Hexagonal CsRbMn2Br6 from first principles

This crystal was built from CsMnBr3 (P63/mmc) by replacing 50% of the Cs by Rb in an ordered pattern.

Method
The geometry is from r2SCAN (our DFT code, 500 eV cutoff) under symmetry constraints. Values from the hybrid HSE06 (our DFT code) and PBEsol (our DFT code) follow a separate relaxation.

Computing times, on virtual CPUs of a shared AMD EPYC server
Method | k-points | One run
r2SCAN (our DFT code) | 4×4×4 | 88 s on 1 CPU
r2SCAN (VASP) | 4×4×4 | not given
PBEsol (our DFT code) | 4×4×4 | 63 s on 1 CPU
r2SCAN+SOC (VASP) | 4×4×4 | not given
rSCAN (GPAW) | 4×4×4 | not given
r2SCAN+rVV10 (our DFT code) | 4×4×4 | 38 s on 2 CPUs
HSE06 (our DFT code) | 4×4×4 | 69 s on 6 CPUs
HISS (our DFT code) | 3×3×3 | 93 s on 2 CPUs
PBEsol+DMFT (w2dynamics) | 6×6×6 | not given
One run is the wall time to compute the 10-atom cell from scratch, at fixed geometry with those k-points, plus any analysis of its bands, orbitals and charges, which differs between methods. Semilocal runs correct the energies, forces and stresses of HISS (our DFT code) for a coarse k-mesh, and a single run's time leaves them out. DMFT's k-points and times are for primitive cells, which can have fewer atoms, and one run covers its bands and all the iterations of its loop.

The formation energy's elemental references include the Br2 molecule and antiferromagnetic fcc Mn. Bulk CsRbMn2Br6 was computed with parallel spins. At its relaxed geometry under PBEsol, the lower of two antiparallel starts ends about 70 meV per magnetic atom lower, so the moment, gap and stability given are not the ground state's.

Structure
The crystal is hexagonal (P-6m2). Its primitive cell in POSCAR format:
CsRbMn2Br6
1.0
7.607 0 0
-3.8035 6.5879 0
0 0 6.5038
Mn Br Rb Cs
2 6 1 1
Direct
0 0 0.9997
0 0 0.5003
0.8379 0.6758 0.25
0.1626 0.3251 0.75
0.1626 0.8374 0.75
0.8379 0.1621 0.25
0.3242 0.1621 0.25
0.6749 0.8374 0.75
0.3333 0.6667 0.25
0.6667 0.3333 0.75

Stability
At 0 K, PBEsol finds no imaginary vibration at the zone centre, though HSE06 finds almost no stiffness against one strain.

Properties
Property | r2SCAN | HSE06 | PBEsol
Band gap (eV) | 2.22 | 3.83 | 0.81
Formation energy (eV/atom) | −1.710 | −1.639 | −1.306
Spin moment per atom (μB) | 1.00 | 1.00 | 1.00
Volume per atom (Å³) | 32.59 | 33.80 | 30.91
Bulk modulus (GPa) | 15 | n/a | 15
Harmonic-mean electron mass (m_e) | 1.435 | n/a | 1.301

In r2SCAN the valence edge is mainly Br p and Mn d; the conduction edge is mainly Mn d. Dynamical mean-field theory (PBEsol+DMFT in w2dynamics; U = 6.8 eV and J = 0.76 eV on Mn d; a static U of 3 eV on Br p) describes the paramagnet at 600 K. Such results depend on U and J, and a gap is typically 0.6 eV off. The paramagnet is an insulator, whose gap is set by a wide band with few states. It has a gap of about 4.3 eV and unscreened d moments of up to 4.9 μB.